Relaxed structures: CaWO4

In CaWO4, one W atom in 4 was replaced by Nb or Mo. All runs used one cell of 24 atoms, in which the atoms and the lattice relaxed.

Nb substituting for W in CaWO4 (I41/a), 1 in 4, spin-polarized, relaxed in PBE (VASP):
24
Lattice="-2.6592 2.6638 5.7236 2.6592 -2.6638 5.7236 5.314 5.3232 0" pbc="T T T"
W 0.015 0.016 0
O 1.281 0.827 1.014
O 4.059 4.497 0.969
Ca 2.658 -0.001 2.89
Nb -0.001 2.663 2.871
O 4.509 3.948 3.836
O 0.869 1.353 3.894
O 1.838 -1.39 4.729
O 3.478 1.388 4.729
O 1.829 3.928 4.733
O 3.483 6.72 4.733
Ca 0.027 -0.005 5.727
Ca 5.289 0.003 5.727
W 2.642 2.646 5.723
O 1.376 1.835 6.737
O 3.912 3.487 6.693
O 1.351 -0.869 7.574
O 3.965 0.866 7.574
O 1.368 4.518 7.591
O 3.943 6.13 7.591
Ca 5.315 2.66 8.552
W 2.656 5.324 8.575
O 1.788 1.308 9.618
O 3.462 4.037 9.56

Mo substituting for W in CaWO4 (I41/a), 1 in 4, relaxed in PBE (VASP):
24
Lattice="-2.654 2.6538 5.7682 2.654 -2.6538 5.7682 5.3091 5.3086 0" pbc="T T T"
O 1.298 0.793 0.974
O 4.018 4.515 0.994
W 5.309 2.655 2.888
Ca 2.655 5.308 2.892
O 0.79 1.378 3.855
O 4.513 3.944 3.875
O 1.86 -1.364 4.78
O 3.449 1.364 4.78
O 1.863 3.953 4.789
O 3.446 6.664 4.789
Ca -0.001 0.004 5.768
W 2.655 2.657 5.769
Ca 0.002 5.304 5.768
W 2.655 7.96 5.769
O 1.356 1.862 6.743
O 3.946 3.448 6.762
O 1.379 -0.79 7.673
O 3.93 0.79 7.673
O 1.365 4.512 7.669
O 3.945 6.105 7.669
Mo 2.654 0 8.648
Ca 0 2.654 8.645
O 1.865 1.276 9.623
O 3.451 4.019 9.643
